Relaxed structures: CsScBr3

In CsScBr3, a fraction x of the Br atoms was replaced by Cl. Every composition used one cell of 5 atoms with 3 of these sites, and the atoms and the lattice relaxed.

CsScCl3 (Pm-3m), relaxed in PBEsol (VASP):
{"group": "Pm-3m", "cell": {"a": 5.071}, "sites": [["Cl", "3d", 0, 0, 0.5], ["Cs", "1b", 0.5, 0.5, 0.5], ["Sc", "1a", 0, 0, 0]]}
